Na2CuTaS4 (I-42m)

Na2CuTaS4 was derived from Ag2CuSbS4 (I-42m) by replacing Ag by Na, then replacing Sb by Ta.

We optimised the atoms and lattice with plane-wave HSE06 in our DFT code, keeping the symmetry. We then ran G0W0@HSE06 (VASP) on the result. For comparison we relaxed it with r2SCAN (our DFT code).

Computing times, on virtual CPUs of a shared AMD EPYC server
Method | k-points | One run
HSE06 (our DFT code) | 5×5×5 | 83 s on 2 CPUs
r2SCAN (our DFT code) | 5×5×5 | 45 s on 1 CPU
mBJ (VASP) | 5×5×5 | not given
TASK (GPAW) | 5×5×5 | not given
HSEsol (our DFT code) | 3×3×3 | 57 s on 1 CPU
G0W0@HSE06 (VASP) | 2×2×2 | not given
evGW0@r2SCAN (VASP) | 2×2×2 | not given
One run is the wall time to compute the 8-atom cell from scratch, at fixed geometry with those k-points, plus any analysis of its bands, orbitals and charges, which differs between methods. Semilocal runs correct the energies, forces and stresses of HSEsol (our DFT code) for a coarse k-mesh, and a single run's time leaves them out.

The G0W0@HSE06 gap is rough, as its basis and k-mesh aren't fully converged. The formation energy's elemental references include the S8 molecule.

Band gap (eV): HSE06 gives 2.16, G0W0@HSE06 gives 2.54, r2SCAN gives 1.23
Formation energy (eV/atom): HSE06 gives −1.010, r2SCAN gives −1.067
Volume per atom (Å³): HSE06 gives 24.41, r2SCAN gives 23.90
Harmonic-mean electron mass (m_e): r2SCAN gives 0.766
Harmonic-mean hole mass (m_e): r2SCAN gives 1.78
Highest TO phonon at Γ (cm⁻¹): HSE06 gives 434, r2SCAN gives 426

In HSE06 the gap is indirect. The self-consistent evGW0@r2SCAN in the program VASP gives a band gap of 2.24 eV. mBJ in the program VASP disagrees on the harmonic-mean hole mass, giving 2.64 m_e.

At 0 K, HSE06 finds no imaginary vibration at the zone centre, though PBEsol in our DFT code finds almost no stiffness against one strain.

The crystal is tetragonal (I-42m). Its primitive cell in extended XYZ format, in Å:
8
Lattice="0 -5.5326 0 -5.5326 0 0 2.7663 -2.7663 -6.3794" pbc="T T T"
S -1.336 -4.196 -5.101
S -1.43 -1.43 -1.279
S 1.336 -6.869 -5.101
S -4.103 -4.103 -1.279
Cu 0 0 0
Na 0 -2.766 -3.19
Na -2.766 -5.533 -3.19
Ta -2.766 -2.766 0